Crystal record: Ti2PdIrSiGe (P21)

Ti2PdIrSiGe was derived from TiIrSi (Pnma) by replacing 50% of the Si by Ge in an ordered pattern, then making a 2 + 2 superlattice of Ir and Pd (100) planes (on the ordered crystal's own axes).

Method
We optimised the atoms and lattice with plane-wave r2SCAN in our DFT code, keeping the symmetry. For comparison we relaxed it with the hybrid HSE06 (our DFT code), PBEsol (our DFT code) and the machine-learned potential SevenNet-l3i5.

Computing times, on virtual CPUs of a shared Intel Xeon server
Method | k-points | One run
r2SCAN (our DFT code) | 5×4×4 | 4 min on 6 CPUs
r2SCAN (VASP) | 5×4×4 | not given
PBEsol (our DFT code) | 5×4×4 | 3.5 min on 4 CPUs
HSE06 (our DFT code) | 5×4×4 | 5.3 min on 16 CPUs
SevenNet-l3i5 | n/a | 2.1 s on 1 CPU
One run is the wall time to compute the 24-atom cell from scratch, at fixed geometry with those k-points, plus any analysis of its bands, orbitals and charges, which differs between methods.

HSE06 tends to make a metal's bands too wide and its moments too large, so a GGA is often nearer to measurement. The density of states is a broadened average over interpolated bands, and can be 20% or more from the value at the Fermi level itself.

Structure
Monoclinic, P21 (No. 4), with a = 6.340 Å, b = 7.421 Å, c = 7.630 Å, β = 90.0°
Ge 2a (0.002, 0.125, 0.625), 2a (0.011, 0.121, 0.125)
Si 2a (0.514, 0.378, 0.124), 2a (0.505, 0.377, 0.626)
Ti 2a (0.224, 0.323, 0.370), 2a (0.222, 0.316, 0.879), 2a (0.285, 0.683, 0.119), 2a (0.718, 0.177, 0.369)
Pd 2a (0.113, 0.937, 0.375), 2a (0.407, 0.063, 0.626)
Ir 2a (0.893, 0.433, 0.125), 2a (0.411, 0.066, 0.124)

Properties
Property | Method and value
Formation energy (eV/atom) | r2SCAN gives −0.861, HSE06 gives −0.942, PBEsol gives −0.873, SevenNet-l3i5 gives −0.841
Volume per atom (Å³) | r2SCAN gives 14.96, HSE06 gives 14.81, PBEsol gives 14.72, SevenNet-l3i5 gives 15.30
Density of states within 0.4 eV of E_F (states/eV per atom) | r2SCAN gives 0.56, HSE06 gives 0.40, PBEsol gives 0.61

It has no band gap in r2SCAN. It has none in HSE06 either.

Stability
At 0 K, SevenNet-l3i5 finds no imaginary vibration in a supercell of 48 atoms.